Computed properties of SnGeTeS3 (P1)

This crystal was modelled from GeS2 (I-42d) by making a 1 + 1 superlattice of Ge and Sn (001) planes, then replacing 25% of the S by Te in an ordered pattern.

How was it computed?
The geometry is from PBEsol (GPAW, 550 eV cutoff). Values from the hybrid HSE06 (VASP) follow a separate relaxation.

Computing times, on virtual CPUs of a shared Intel Xeon server
Method | k-points | One run
PBEsol (GPAW) | 5×5×5 | 2.6 min on 2 CPUs
r2SCAN (VASP) | 5×5×5 | not given
MS1 (VASP) | 5×5×5 | not given
HSEsol (VASP) | 3×3×3 | not given
HSE06 (VASP) | 3×3×3 | not given
One run is the wall time to compute the 6-atom cell from scratch, at fixed geometry with those k-points, plus any analysis of its bands, orbitals and charges, which differs between methods. Semilocal runs correct the energies, forces and stresses of HSE06 (VASP) for a coarse k-mesh, and a single run's time leaves them out.

Spin-orbit coupling is left out of the properties listed below, though the crystal holds Te. The formation energy's elemental references include the S8 molecule. The HSE06 k-mesh is coarse, which can put its gap about 0.1 eV off.

Where are the atoms?
data_SnGeTeS3
_symmetry_space_group_name_H-M 'P1'
_symmetry_Int_Tables_number 1
_cell_length_a 5.712
_cell_length_b 6.012
_cell_length_c 6.273
_cell_angle_alpha 64.66
_cell_angle_beta 63.04
_cell_angle_gamma 89.38
loop_
_atom_site_label
_atom_site_fract_x
_atom_site_fract_y
_atom_site_fract_z
Te1 0.8411 0.3527 0.7402
S1 0.1167 0.1146 0.2451
S2 0.3681 0.8788 0.7691
S3 0.6652 0.6525 0.241
Sn1 0.2537 0.7573 0.4991
Ge1 0.0052 0.9941 0.0055

What is known of its stability?
At 0 K, the machine-learned potential PET-MAD-S 1.6+D3(BJ) finds no imaginary vibration in a supercell of 48 atoms. Its PBEsol energy of mixing from SnGeS4 and SnGeTe4 in the I-4 structure is +11 meV/atom.

What does the calculation predict?
Property | Method and value
Band gap (eV) | PBEsol gives 1.24, HSE06 gives 2.60
Formation energy (eV/atom) | PBEsol gives −0.247, HSE06 gives −0.290
Volume per atom (Å³) | PBEsol gives 28.16, HSE06 gives 30.24

In PBEsol the gap is indirect; the valence edge is mainly Te p and S p; the conduction edge is mainly S p, Te p and Sn s.